Relaxed structures: CdO

Films of CdO with (110) faces were cut to different thicknesses. Each has the bulk's composition, and bare surfaces. The in-plane lattice was held at the bulk's, and all atoms relaxed.

The (110) surface of CdO (F-43m), 3.6 Å film, relaxed in PBEsol (GPAW):
4
Lattice="5.048 0 0 0 3.5695 0 0 0 14.7938" pbc="T T F"
O 1.418 0 6.458
Cd 2.368 1.785 6.915
Cd 4.892 0 7.879
O 3.942 1.785 8.336

The (110) surface of CdO (F-43m), 5.4 Å film, relaxed in PBEsol (GPAW) (doubtful):
6
Lattice="5.048 0 0 0 3.5695 0 0 0 16.5876" pbc="T T F"
O 1.347 0 6.497
Cd 2.361 1.785 6.71
Cd 0.064 0 8.294
O 3.877 1.785 8.294
Cd 2.361 1.785 9.878
O 1.347 0 10.091

The (110) surface of CdO (F-43m), 7.2 Å film, relaxed in PBEsol (GPAW) (doubtful):
8
Lattice="5.048 0 0 0 3.5695 0 0 0 18.3814" pbc="T T F"
O 1.342 0 6.477
Cd 2.342 1.785 6.794
Cd 0.037 0 8.211
O 3.851 1.785 8.341
O 1.327 0 10.04
Cd 2.562 1.785 10.17
Cd 4.866 0 11.587
O 3.866 1.785 11.905

The (110) surface of CdO (F-43m), 9.0 Å film, relaxed in PBEsol (GPAW) (doubtful):
10
Lattice="5.048 0 0 0 3.5695 0 0 0 20.1753" pbc="T T F"
O 1.317 0 6.495
Cd 2.323 1.785 6.763
Cd 0.044 0 8.268
O 3.846 1.785 8.301
O 1.303 0 10.088
Cd 2.567 1.785 10.088
Cd 0.044 0 11.907
O 3.846 1.785 11.874
Cd 2.323 1.785 13.412
O 1.317 0 13.68
